Relaxed structures: InGaSTe

Biaxial strain was applied to InGaSTe in the (001) plane. Positive strain is tensile. Indices refer to the conventional cell of the ordered crystal (Pm). The atoms and the rest of the lattice relaxed, so that the only stress is the imposed one.

InGaSTe (Pm), +0.8% biaxial strain in the (001) plane, relaxed in PBE (GPAW):
{"group": "Pm", "cell": {"a": 6.159, "b": 4.126, "c": 9.863, "beta": 91.26}, "sites": [["Ga", "1a", 0.093, 0, 0.1271], ["Ga", "1a", 0.9544, 0, 0.8873], ["In", "1b", 0.4524, 0.5, 0.6266], ["In", "1b", 0.5996, 0.5, 0.3562], ["S", "1a", 0.8147, 0, 0.2917], ["S", "1b", 0.2804, 0.5, 0.1839], ["Te", "1a", 0.1337, 0, 0.6438], ["Te", "1b", 0.6717, 0.5, 0.8834]]}

InGaSTe (Pm), +1.6% biaxial strain in the (001) plane, relaxed in PBE (GPAW):
{"group": "Pm", "cell": {"a": 6.208, "b": 4.159, "c": 9.793, "beta": 91.2}, "sites": [["Ga", "1a", 0.0922, 0, 0.1281], ["Ga", "1a", 0.9563, 0, 0.8865], ["In", "1b", 0.4542, 0.5, 0.6278], ["In", "1b", 0.5982, 0.5, 0.355], ["S", "1a", 0.8077, 0, 0.2886], ["S", "1b", 0.2747, 0.5, 0.1864], ["Te", "1a", 0.1394, 0, 0.6429], ["Te", "1b", 0.6773, 0.5, 0.8846]]}

InGaSTe (Pm), +2.4% biaxial strain in the (001) plane, relaxed in PBE (GPAW):
{"group": "Pm", "cell": {"a": 6.256, "b": 4.191, "c": 9.724, "beta": 91.16}, "sites": [["Ga", "1a", 0.0914, 0, 0.1295], ["Ga", "1a", 0.9583, 0, 0.8858], ["In", "1b", 0.4559, 0.5, 0.629], ["In", "1b", 0.597, 0.5, 0.3538], ["S", "1a", 0.8004, 0, 0.285], ["S", "1b", 0.2691, 0.5, 0.1893], ["Te", "1a", 0.1451, 0, 0.642], ["Te", "1b", 0.6829, 0.5, 0.8856]]}

InGaSTe (Pm), +2.4% biaxial strain in the (001) plane, other dimensions held, relaxed in PBE (GPAW):
{"group": "Pm", "cell": {"a": 6.256, "b": 4.191, "c": 9.934, "beta": 91.38}, "sites": [["Ga", "1a", 0.0859, 0, 0.1306], ["Ga", "1a", 0.9591, 0, 0.8885], ["In", "1b", 0.4567, 0.5, 0.6256], ["In", "1b", 0.5927, 0.5, 0.3526], ["S", "1a", 0.8038, 0, 0.2896], ["S", "1b", 0.2707, 0.5, 0.1851], ["Te", "1a", 0.1473, 0, 0.6488], ["Te", "1b", 0.6839, 0.5, 0.8791]]}
